Relaxed structures: Ti4IrAu

In Ti4IrAu, a fraction x of the Au atoms was replaced by Ag. Every composition used one cell of 12 atoms with 2 of these sites, and the atoms and the lattice relaxed.

Ti4IrAu (P4/mmm), relaxed in r2SCAN-L (VASP):
{"group": "P4/mmm", "cell": {"a": 3.043, "c": 10.567}, "sites": [["Au", "1d", 0.5, 0.5, 0.5], ["Ir", "1a", 0, 0, 0], ["Ti", "2g", 0, 0, 0.3219], ["Ti", "2h", 0.5, 0.5, 0.153]]}

Ti8Ir2AgAu (I4/mmm), relaxed in PBEsol (VASP):
{"group": "I4/mmm", "cell": {"a": 4.254, "c": 20.931}, "sites": [["Ag", "2b", 0, 0, 0.5], ["Au", "2a", 0, 0, 0], ["Ir", "4d", 0, 0.5, 0.25], ["Ti", "4e", 0, 0, 0.1737], ["Ti", "4e", 0, 0, 0.3265], ["Ti", "8g", 0, 0.5, 0.0895]]}

Ti8Ir2AgAu (I4/mmm), relaxed in r2SCAN-L (VASP):
{"group": "I4/mmm", "cell": {"a": 4.287, "c": 21.348}, "sites": [["Ag", "2b", 0, 0, 0.5], ["Au", "2a", 0, 0, 0], ["Ir", "4d", 0, 0.5, 0.25], ["Ti", "4e", 0, 0, 0.1741], ["Ti", "4e", 0, 0, 0.3263], ["Ti", "8g", 0, 0.5, 0.0901]]}

Ti4IrAg (P4/mmm), relaxed in PBEsol (VASP):
{"group": "P4/mmm", "cell": {"a": 3.0, "c": 10.563}, "sites": [["Ag", "1d", 0.5, 0.5, 0.5], ["Ir", "1a", 0, 0, 0], ["Ti", "2g", 0, 0, 0.3189], ["Ti", "2h", 0.5, 0.5, 0.1519]]}

Ti4IrAg (P4/mmm), relaxed in r2SCAN-L (VASP):
{"group": "P4/mmm", "cell": {"a": 3.025, "c": 10.758}, "sites": [["Ag", "1d", 0.5, 0.5, 0.5], ["Ir", "1a", 0, 0, 0], ["Ti", "2g", 0, 0, 0.3177], ["Ti", "2h", 0.5, 0.5, 0.1512]]}
